Relaxed structures: K2H2AlOF5

In K2H2AlOF5, one Al atom in 4 was replaced by Co, Ge or In. All runs used one cell of 44 atoms, in which the atoms and the lattice relaxed.

K2H2AlOF5 (Cmcm), relaxed in r2SCAN+rVV10 (doubtful: it relaxed to a cell whose proportions differ from the given one's by over 8%):
{"group": "Cmcm", "cell": {"a": 8.765, "b": 7.987, "c": 7.438}, "sites": [["Al", "4a", 0, 0, 0], ["F", "4c", 0, 0.0151, 0.25], ["F", "8e", 0.2027, 0, 0], ["F", "8f", 0, 0.2236, 0.5133], ["H", "8f", 0, 0.4079, 0.6469], ["K", "8g", 0.2228, 0.2736, 0.25], ["O", "4c", 0, 0.4828, 0.75]]}

Co substituting for Al in K2H2AlOF5 (Cmcm), 1 in 4, spin-polarized, relaxed in HSE06:
{"group": "C2/m", "cell": {"a": 17.21, "b": 9.633, "c": 8.07, "beta": 117.93}, "sites": [["Al", "2d", 0, 0.5, 0.5], ["Al", "4i", 0.2473, 0.5, 0.7461], ["Co", "2a", 0, 0, 0], ["F", "4g", 0, 0.191, 0], ["F", "4h", 0, 0.3148, 0.5], ["F", "4i", 0.0107, 0.5, 0.2897], ["F", "4i", 0.0115, 0, 0.7747], ["F", "4i", 0.1238, 0.5, 0.6444], ["F", "4i", 0.1306, 0, 0.1548], ["F", "4i", 0.2362, 0.5, 0.5137], ["F", "4i", 0.2419, 0, 0.0221], ["F", "8j", 0.2474, 0.3146, 0.7447], ["H", "4i", 0.0732, 0.5, 0.9381], ["H", "4i", 0.0764, 0, 0.4426], ["H", "4i", 0.1745, 0.5, 0.0387], ["H", "4i", 0.1782, 0, 0.5392], ["K", "8j", 0.1262, 0.2001, 0.8152], ["K", "8j", 0.1262, 0.2983, 0.3214], ["O", "4i", 0.124, 0.5, 0.0621], ["O", "4i", 0.1284, 0, 0.5649]]}

Co substituting for Al in K2H2AlOF5 (Cmcm), 1 in 4, spin-polarized, relaxed in PBEsol:
{"group": "C2/m", "cell": {"a": 17.169, "b": 9.45, "c": 7.928, "beta": 117.43}, "sites": [["Al", "2d", 0, 0.5, 0.5], ["Al", "4i", 0.2471, 0.5, 0.7464], ["Co", "2a", 0, 0, 0], ["F", "4g", 0, 0.1951, 0], ["F", "4h", 0, 0.3109, 0.5], ["F", "4i", 0.0104, 0, 0.768], ["F", "4i", 0.0106, 0.5, 0.2846], ["F", "4i", 0.1237, 0.5, 0.6441], ["F", "4i", 0.1308, 0, 0.1537], ["F", "4i", 0.2366, 0.5, 0.5096], ["F", "4i", 0.2428, 0, 0.0175], ["F", "8j", 0.2473, 0.3107, 0.745], ["H", "4i", 0.0718, 0.5, 0.9365], ["H", "4i", 0.0756, 0, 0.4412], ["H", "4i", 0.1748, 0.5, 0.0389], ["H", "4i", 0.1794, 0, 0.5401], ["K", "8j", 0.1261, 0.201, 0.8183], ["K", "8j", 0.1264, 0.2958, 0.3246], ["O", "4i", 0.1234, 0.5, 0.0641], ["O", "4i", 0.1285, 0, 0.5673]]}

Co substituting for Al in K2H2AlOF5 (Cmcm), 1 in 4, spin-polarized, relaxed in r2SCAN:
{"group": "C2/m", "cell": {"a": 17.183, "b": 8.935, "c": 8.04, "beta": 117.86}, "sites": [["Al", "2d", 0, 0.5, 0.5], ["Al", "4i", 0.247, 0.5, 0.7469], ["Co", "2a", 0, 0, 0], ["F", "4g", 0, 0.2057, 0], ["F", "4h", 0, 0.3011, 0.5], ["F", "4i", 0.0017, 0, 0.2409], ["F", "4i", 0.0018, 0.5, 0.7245], ["F", "4i", 0.1237, 0.5, 0.6173], ["F", "4i", 0.1309, 0, 0.1239], ["F", "4i", 0.2441, 0.5, 0.9667], ["F", "4i", 0.2489, 0.5, 0.5257], ["F", "8j", 0.2475, 0.3008, 0.7461], ["H", "4i", 0.073, 0.5, 0.9698], ["H", "4i", 0.0774, 0, 0.4763], ["H", "4i", 0.174, 0.5, 0.0711], ["H", "4i", 0.179, 0, 0.5737], ["K", "8j", 0.1261, 0.2153, 0.8441], ["K", "8j", 0.1261, 0.2817, 0.3486], ["O", "4i", 0.1234, 0.5, 0.0948], ["O", "4i", 0.1291, 0, 0.5997]]}

Co substituting for Al in K2H2AlOF5 (Cmcm), 1 in 4, spin-polarized, relaxed in r2SCAN+rVV10 (doubtful: it relaxed to a cell whose proportions differ from the given one's by over 8%):
{"group": "C2/m", "cell": {"a": 17.079, "b": 8.68, "c": 8.026, "beta": 117.99}, "sites": [["Al", "2d", 0, 0.5, 0.5], ["Al", "4i", 0.2471, 0.5, 0.7469], ["Co", "2a", 0, 0, 0], ["F", "4g", 0, 0.2115, 0], ["F", "4h", 0, 0.2956, 0.5], ["F", "4i", 0.0074, 0, 0.2464], ["F", "4i", 0.0075, 0.5, 0.7302], ["F", "4i", 0.1237, 0.5, 0.6062], ["F", "4i", 0.1308, 0, 0.1122], ["F", "4i", 0.2386, 0.5, 0.961], ["F", "4i", 0.2453, 0, 0.4686], ["F", "8j", 0.2477, 0.2953, 0.7464], ["H", "4i", 0.073, 0.5, 0.9815], ["H", "4i", 0.0772, 0, 0.4886], ["H", "4i", 0.1746, 0.5, 0.0838], ["H", "4i", 0.1794, 0, 0.5874], ["K", "8j", 0.1259, 0.2217, 0.8505], ["K", "8j", 0.1261, 0.2752, 0.3545], ["O", "4i", 0.1236, 0.5, 0.1071], ["O", "4i", 0.1291, 0, 0.6129]]}

Ge substituting for Al in K2H2AlOF5 (Cmcm), 1 in 4, spin-polarized, relaxed in HSE06:
{"group": "C2/m", "cell": {"a": 17.321, "b": 9.724, "c": 8.06, "beta": 117.59}, "sites": [["Al", "2d", 0, 0.5, 0.5], ["Al", "4i", 0.2448, 0.5, 0.7414], ["F", "4g", 0, 0.1995, 0], ["F", "4h", 0, 0.3163, 0.5], ["F", "4i", 0.0114, 0.5, 0.2905], ["F", "4i", 0.013, 0, 0.7716], ["F", "4i", 0.1229, 0.5, 0.645], ["F", "4i", 0.1342, 0, 0.1649], ["F", "4i", 0.2335, 0.5, 0.5086], ["F", "4i", 0.2418, 0, 0.0244], ["F", "8j", 0.245, 0.3161, 0.7399], ["Ge", "2a", 0, 0, 0], ["H", "4i", 0.0738, 0.5, 0.9357], ["H", "4i", 0.0789, 0, 0.4473], ["H", "4i", 0.1744, 0.5, 0.0332], ["H", "4i", 0.1798, 0, 0.5401], ["K", "8j", 0.1264, 0.301, 0.3173], ["K", "8j", 0.1268, 0.2015, 0.8137], ["O", "4i", 0.1247, 0.5, 0.0584], ["O", "4i", 0.1308, 0, 0.5679]]}

Ge substituting for Al in K2H2AlOF5 (Cmcm), 1 in 4, spin-polarized, relaxed in PBEsol:
{"group": "C2/m", "cell": {"a": 17.256, "b": 9.593, "c": 7.928, "beta": 117.16}, "sites": [["Al", "2d", 0, 0.5, 0.5], ["Al", "4i", 0.2449, 0.5, 0.7413], ["F", "4g", 0, 0.2029, 0], ["F", "4h", 0, 0.3134, 0.5], ["F", "4i", 0.0117, 0.5, 0.286], ["F", "4i", 0.0128, 0, 0.7659], ["F", "4i", 0.123, 0.5, 0.646], ["F", "4i", 0.1338, 0, 0.1665], ["F", "4i", 0.2336, 0.5, 0.5039], ["F", "4i", 0.2412, 0, 0.0195], ["F", "8j", 0.2452, 0.3133, 0.7399], ["Ge", "2a", 0, 0, 0], ["H", "4i", 0.0728, 0.5, 0.9323], ["H", "4i", 0.0779, 0, 0.445], ["H", "4i", 0.1754, 0.5, 0.0317], ["H", "4i", 0.1807, 0, 0.54], ["K", "8j", 0.1266, 0.2998, 0.3179], ["K", "8j", 0.1266, 0.2022, 0.8146], ["O", "4i", 0.1246, 0.5, 0.0585], ["O", "4i", 0.1306, 0, 0.5691]]}

Ge substituting for Al in K2H2AlOF5 (Cmcm), 1 in 4, spin-polarized, relaxed in r2SCAN:
{"group": "C2/m", "cell": {"a": 17.297, "b": 9.153, "c": 7.952, "beta": 117.2}, "sites": [["Al", "2d", 0, 0.5, 0.5], ["Al", "4i", 0.2447, 0.5, 0.7421], ["F", "4g", 0, 0.2115, 0], ["F", "4h", 0, 0.3054, 0.5], ["F", "4i", 0.0045, 0.5, 0.2801], ["F", "4i", 0.0058, 0, 0.7608], ["F", "4i", 0.1228, 0.5, 0.63], ["F", "4i", 0.1344, 0, 0.1472], ["F", "4i", 0.2406, 0.5, 0.5131], ["F", "4i", 0.25, 0, 0.0278], ["F", "8j", 0.2454, 0.3053, 0.7416], ["Ge", "2a", 0, 0, 0], ["H", "4i", 0.0734, 0.5, 0.9594], ["H", "4i", 0.0791, 0, 0.4718], ["H", "4i", 0.1738, 0.5, 0.0562], ["H", "4i", 0.18, 0, 0.5639], ["K", "8j", 0.1261, 0.2877, 0.3412], ["K", "8j", 0.127, 0.2142, 0.8402], ["O", "4i", 0.1242, 0.5, 0.0829], ["O", "4i", 0.1311, 0, 0.5931]]}

Ge substituting for Al in K2H2AlOF5 (Cmcm), 1 in 4, spin-polarized, relaxed in r2SCAN+rVV10 (doubtful: it relaxed to a cell whose proportions differ from the given one's by over 8%):
{"group": "C2/m", "cell": {"a": 17.198, "b": 8.759, "c": 8.0, "beta": 117.62}, "sites": [["Al", "2d", 0, 0.5, 0.5], ["Al", "4i", 0.2447, 0.5, 0.7436], ["F", "4g", 0, 0.2206, 0], ["F", "4h", 0, 0.2971, 0.5], ["F", "4i", 0.0075, 0, 0.2508], ["F", "4i", 0.0085, 0.5, 0.7313], ["F", "4i", 0.1228, 0.5, 0.6023], ["F", "4i", 0.1343, 0, 0.1129], ["F", "4i", 0.2357, 0.5, 0.9575], ["F", "4i", 0.2455, 0, 0.4699], ["F", "8j", 0.2457, 0.297, 0.7432], ["Ge", "2a", 0, 0, 0], ["H", "4i", 0.0736, 0.5, 0.9857], ["H", "4i", 0.0789, 0, 0.4971], ["H", "4i", 0.1742, 0.5, 0.0812], ["H", "4i", 0.18, 0, 0.5898], ["K", "8j", 0.1263, 0.225, 0.8519], ["K", "8j", 0.1267, 0.2773, 0.3535], ["O", "4i", 0.1248, 0.5, 0.1092], ["O", "4i", 0.131, 0, 0.6192]]}

In substituting for Al in K2H2AlOF5 (Cmcm), 1 in 4, relaxed in HSE06:
{"group": "C2/m", "cell": {"a": 17.383, "b": 9.86, "c": 8.126, "beta": 117.86}, "sites": [["Al", "2d", 0, 0.5, 0.5], ["Al", "4i", 0.2438, 0.5, 0.7392], ["F", "4g", 0, 0.2072, 0], ["F", "4h", 0, 0.3187, 0.5], ["F", "4i", 0.0122, 0.5, 0.293], ["F", "4i", 0.0153, 0, 0.764], ["F", "4i", 0.1228, 0.5, 0.647], ["F", "4i", 0.1362, 0, 0.1722], ["F", "4i", 0.2313, 0.5, 0.5069], ["F", "4i", 0.24, 0, 0.0261], ["F", "8j", 0.2444, 0.3185, 0.7375], ["H", "4i", 0.0748, 0.5, 0.9317], ["H", "4i", 0.0788, 0, 0.4463], ["H", "4i", 0.1752, 0.5, 0.0276], ["H", "4i", 0.1798, 0, 0.5343], ["In", "2a", 0, 0, 0], ["K", "8j", 0.1267, 0.3059, 0.3101], ["K", "8j", 0.127, 0.1995, 0.8036], ["O", "4i", 0.1259, 0.5, 0.0534], ["O", "4i", 0.1319, 0, 0.5645]]}

In substituting for Al in K2H2AlOF5 (Cmcm), 1 in 4, relaxed in PBEsol:
{"group": "C2/m", "cell": {"a": 17.325, "b": 9.723, "c": 7.983, "beta": 117.39}, "sites": [["Al", "2d", 0, 0.5, 0.5], ["Al", "4i", 0.2438, 0.5, 0.7393], ["F", "4g", 0, 0.2102, 0], ["F", "4h", 0, 0.3158, 0.5], ["F", "4i", 0.0122, 0.5, 0.2881], ["F", "4i", 0.0148, 0, 0.7581], ["F", "4i", 0.1227, 0.5, 0.6473], ["F", "4i", 0.1362, 0, 0.1727], ["F", "4i", 0.2317, 0.5, 0.5024], ["F", "4i", 0.2402, 0, 0.0212], ["F", "8j", 0.2444, 0.3156, 0.7375], ["H", "4i", 0.0735, 0.5, 0.9287], ["H", "4i", 0.0778, 0, 0.4442], ["H", "4i", 0.1758, 0.5, 0.0269], ["H", "4i", 0.1807, 0, 0.5343], ["In", "2a", 0, 0, 0], ["K", "8j", 0.1268, 0.3046, 0.3113], ["K", "8j", 0.1268, 0.2002, 0.8054], ["O", "4i", 0.1255, 0.5, 0.0541], ["O", "4i", 0.1317, 0, 0.5659]]}

In substituting for Al in K2H2AlOF5 (Cmcm), 1 in 4, relaxed in r2SCAN:
{"group": "C2/m", "cell": {"a": 17.347, "b": 9.362, "c": 7.96, "beta": 117.28}, "sites": [["Al", "2d", 0, 0.5, 0.5], ["Al", "4i", 0.2439, 0.5, 0.74], ["F", "4g", 0, 0.2178, 0], ["F", "4h", 0, 0.3095, 0.5], ["F", "4i", 0.0082, 0.5, 0.2846], ["F", "4i", 0.0113, 0, 0.7548], ["F", "4i", 0.1227, 0.5, 0.639], ["F", "4i", 0.1362, 0, 0.1624], ["F", "4i", 0.2353, 0.5, 0.5074], ["F", "4i", 0.245, 0, 0.0253], ["F", "8j", 0.2448, 0.3093, 0.7393], ["H", "4i", 0.0742, 0.5, 0.951], ["H", "4i", 0.0793, 0, 0.4652], ["H", "4i", 0.1748, 0.5, 0.0465], ["H", "4i", 0.1803, 0, 0.5523], ["In", "2a", 0, 0, 0], ["K", "8j", 0.1261, 0.2935, 0.334], ["K", "8j", 0.1273, 0.2114, 0.8299], ["O", "4i", 0.1255, 0.5, 0.0738], ["O", "4i", 0.1325, 0, 0.5844]]}

In substituting for Al in K2H2AlOF5 (Cmcm), 1 in 4, relaxed in r2SCAN+rVV10 (doubtful: it relaxed to a cell whose proportions differ from the given one's by over 8%):
{"group": "C2/m", "cell": {"a": 17.264, "b": 8.817, "c": 8.032, "beta": 117.69}, "sites": [["Al", "2d", 0, 0.5, 0.5], ["Al", "4i", 0.2438, 0.5, 0.7445], ["F", "4g", 0, 0.2305, 0], ["F", "4h", 0, 0.2984, 0.5], ["F", "4i", 0.0087, 0, 0.7544], ["F", "4i", 0.01, 0.5, 0.2884], ["F", "4i", 0.1225, 0.5, 0.6458], ["F", "4i", 0.1365, 0, 0.1628], ["F", "4i", 0.2332, 0.5, 0.5123], ["F", "4i", 0.2448, 0, 0.022], ["F", "8j", 0.2452, 0.2983, 0.7478], ["H", "4i", 0.0743, 0.5, 0.1581], ["H", "4i", 0.081, 0, 0.6594], ["H", "4i", 0.1744, 0.5, 0.2677], ["H", "4i", 0.1816, 0, 0.7697], ["In", "2a", 0, 0, 0], ["K", "8j", 0.1262, 0.2268, 0.403], ["K", "8j", 0.127, 0.2796, 0.8998], ["O", "4i", 0.1262, 0.5, 0.1403], ["O", "4i", 0.1333, 0, 0.6427]]}
